Relaxed structures: KBr

Superlattices of KBr and AgBr were built with (110) interfaces. Each has n planes of K and then n of Ag, and n was varied. Each stands free: its atoms and lattice relaxed, so the two kinds of layer share one in-plane lattice. The two pure crystals are given unstrained, in the same structure.

KBr (Fm-3m), relaxed in LDA (CP2K):
{"group": "Fm-3m", "cell": {"a": 6.4}, "sites": [["Br", "4b", 0, 0, 0.5], ["K", "4a", 0, 0, 0]]}

KAgBr2 (P4/mmm), 1 + 1 superlattice, unstable to distortion according to a learned potential, relaxed in PBEsol (VASP):
{"group": "P4/mmm", "cell": {"a": 4.299, "c": 6.053}, "sites": [["Ag", "1a", 0, 0, 0], ["Br", "1b", 0, 0, 0.5], ["Br", "1c", 0.5, 0.5, 0], ["K", "1d", 0.5, 0.5, 0.5]]}

KAgBr2 (P4/mmm), 1 + 1 superlattice, unstable to distortion according to a learned potential, relaxed in WC (Quantum ESPRESSO):
{"group": "P4/mmm", "cell": {"a": 4.294, "c": 6.046}, "sites": [["Ag", "1a", 0, 0, 0], ["Br", "1b", 0, 0, 0.5], ["Br", "1c", 0.5, 0.5, 0], ["K", "1d", 0.5, 0.5, 0.5]]}

KAgBr2 (P4/mmm), 1 + 1 superlattice, unstable to distortion according to a learned potential, relaxed in LDA (CP2K):
{"group": "P4/mmm", "cell": {"a": 4.224, "c": 5.954}, "sites": [["Ag", "1a", 0, 0, 0], ["Br", "1b", 0, 0, 0.5], ["Br", "1c", 0.5, 0.5, 0], ["K", "1d", 0.5, 0.5, 0.5]]}

KAgBr2 (Pmmn), 2 + 2 superlattice, unstable to distortion according to a learned potential, relaxed in LDA (CP2K):
{"group": "Pmmn", "origin": 2, "cell": {"a": 4.18, "b": 6.12, "c": 8.421}, "sites": [["Ag", "2a", 0.25, 0.25, 0.1276], ["Br", "2b", 0.25, 0.75, 0.0851], ["Br", "2b", 0.25, 0.75, 0.6462], ["K", "2a", 0.25, 0.25, 0.6431]]}

KAgBr2 (Pmmm), 3 + 3 superlattice, unstable to distortion according to a learned potential, relaxed in LDA (CP2K):
{"group": "Pmmm", "cell": {"a": 4.175, "b": 6.093, "c": 12.704}, "sites": [["Ag", "1f", 0.5, 0.5, 0], ["Ag", "2q", 0, 0, 0.1497], ["Br", "1b", 0.5, 0, 0], ["Br", "1g", 0, 0.5, 0.5], ["Br", "2r", 0, 0.5, 0.1404], ["Br", "2s", 0.5, 0, 0.302], ["K", "1c", 0, 0, 0.5], ["K", "2t", 0.5, 0.5, 0.3152]]}

AgBr (Fm-3m), relaxed in LDA (CP2K):
{"group": "Fm-3m", "cell": {"a": 5.624}, "sites": [["Ag", "4a", 0, 0, 0], ["Br", "4b", 0, 0, 0.5]]}
